Relaxed structures: Ge3Si3N8

One point defect at a time was put into Ge3Si3N8: N vacancy (next to 3 Si); N interstitial. The perfect cell has 28 atoms. Its lattice was held, and the atoms relaxed.

A neutral N vacancy (next to 3 Si) in Ge3Si3N8 (R3), 28-atom cell, spin-polarized, relaxed in PBEsol (GPAW):
{"group": "R3", "cell": {"a": 9.409, "c": 11.554}, "sites": [["Ge", "9b", 0.045, 0.2114, 0.209], ["Ge", "9b", 0.045, 0.2124, 0.7071], ["N", "3a", 0, 0, 0.2323], ["N", "3a", 0, 0, 0.7111], ["N", "3a", 0, 0, 0.9698], ["N", "9b", 0.0138, 0.541, 0.2545], ["N", "9b", 0.0205, 0.5462, 0.7543], ["N", "9b", 0.0224, 0.4871, 0.0153], ["N", "9b", 0.0228, 0.4846, 0.5149], ["Si", "9b", 0.0382, 0.8327, 0.4596], ["Si", "9b", 0.0407, 0.8346, 0.9572]]}

A neutral N interstitial in Ge3Si3N8 (R3), 28-atom cell, spin-polarized, relaxed in PBEsol (GPAW):
29
Lattice="0 -5.4321 -3.8514 4.7044 -2.7161 3.8514 -4.7044 -2.7161 3.8514" pbc="T T T"
Ge -1.711 -5.106 -1.414
N 0.054 -5.483 -1.121
Si -2.973 -7.792 -0.451
Si -0.486 -1.708 -0.466
N 0.218 -8.1 0.139
N -2.345 -4.327 0.135
N 2.165 -3.967 0.184
N -2.297 -7.218 1.022
N 2.841 -6.658 1.012
N -0.278 -2.601 1.03
Si 2.113 -5.144 1.435
Si -0.574 -7.248 1.467
Si -1.338 -3.909 1.471
N 0.598 -5.911 1.705
N -0.616 -5.41 1.939
N 2.108 -9.402 2.109
N -4.4 -5.295 2.111
N 2.423 -1.713 2.089
Ge -3.443 -6.846 2.436
Ge 0.622 -1.769 2.442
N -0.31 -8.127 2.952
N 2.531 -4.409 2.959
N -2.189 -3.813 2.969
Si -1.114 -9.608 3.341
Ge 0.561 -7.206 4.307
Ge -1.722 -5.045 4.282
Ge 1.275 -4.13 4.319
N 0.043 -5.463 4.531
N 0.038 -5.475 7.407
